Crystal record: RhPdAs (P-62m)

The starting structure is a calculated one from the Alexandria database (agm005683487).

Structure relaxed by r2SCAN in our DFT code. Also run on that structure: the hybrid HSE06 (our DFT code). Relaxed separately: PBEsol (our DFT code) and the machine-learned potential MACE-MPA-0.

Computing times, on virtual CPUs of a shared AMD EPYC server
Method | k-points | One run
r2SCAN (our DFT code) | 6×6×9 | 68 s on 1 CPU
r2SCAN (VASP) | 6×6×9 | not given
PBEsol (our DFT code) | 6×6×9 | 52 s on 1 CPU
mBEEF (VASP) | 6×6×9 | not given
r2SCAN+D3(BJ) (our DFT code) | 6×6×9 | 46 s on 1 CPU
HSE06 (our DFT code) | 6×6×9 | 66 s on 8 CPUs
MACE-MPA-0 | n/a | under 1 s on 1 CPU
One run is the wall time to compute the 9-atom cell from scratch, at fixed geometry with those k-points, plus any analysis of its bands, orbitals and charges, which differs between methods.

HSE06 tends to make a metal's bands too wide and its moments too large, so a GGA is often nearer to measurement. The density of states is a broadened average over interpolated bands, and can be 20% or more from the value at the Fermi level itself.

data_RhPdAs
_symmetry_space_group_name_H-M 'P-62m'
_symmetry_Int_Tables_number 189
_cell_length_a 6.446
_cell_length_b 6.446
_cell_length_c 3.717
_cell_angle_alpha 90
_cell_angle_beta 90
_cell_angle_gamma 120
loop_
_atom_site_label
_atom_site_fract_x
_atom_site_fract_y
_atom_site_fract_z
As1 0 0 0.5
As2 0.3333 0.6667 0
Rh1 0 0.2637 0
Pd1 0 0.6031 0.5

At 0 K, PBEsol finds no imaginary vibration at the zone centre.

Property | Method and value
Formation energy (eV/atom) | r2SCAN gives −0.491, PBEsol gives −0.476, MACE-MPA-0 gives −0.425
Volume per atom (Å³) | r2SCAN gives 14.86, PBEsol gives 14.55, MACE-MPA-0 gives 15.23
Bulk modulus (GPa) | PBEsol gives 205, MACE-MPA-0 gives 185
Density of states at E_F (states/eV per atom) | r2SCAN gives 0.26, HSE06 gives 0.18, PBEsol gives 0.28
Shear modulus (GPa) | PBEsol gives 60, MACE-MPA-0 gives 41
Debye temperature from elasticity (K) | PBEsol gives 325, MACE-MPA-0 gives 270
Highest phonon at Γ (cm⁻¹) | PBEsol gives 266, MACE-MPA-0 gives 238

It has no band gap in r2SCAN, and the states at the Fermi level are mainly Rh d and Pd d. It has none in HSE06 either.